Relaxed structures: Ge2SSe

In Ge2SSe, every Ge atom was replaced by Cd, Sn or Pb. Each began in the structure of Ge2SSe, and the atoms and the lattice relaxed within its symmetry.

Ge2SSe (P4/mmm), unstable to distortion according to a learned potential, relaxed in LDA (VASP):
{"group": "P4/mmm", "cell": {"a": 3.833, "c": 5.416}, "sites": [["Ge", "1a", 0, 0, 0], ["Ge", "1d", 0.5, 0.5, 0.5], ["S", "1b", 0, 0, 0.5], ["Se", "1c", 0.5, 0.5, 0]]}

Sn2SSe (P4/mmm), held on the lattice of Ge2SSe, relaxed in LDA (VASP):
{"group": "P4/mmm", "cell": {"a": 3.832, "c": 5.417}, "sites": [["S", "1b", 0, 0, 0.5], ["Se", "1c", 0.5, 0.5, 0], ["Sn", "1a", 0, 0, 0], ["Sn", "1d", 0.5, 0.5, 0.5]]}
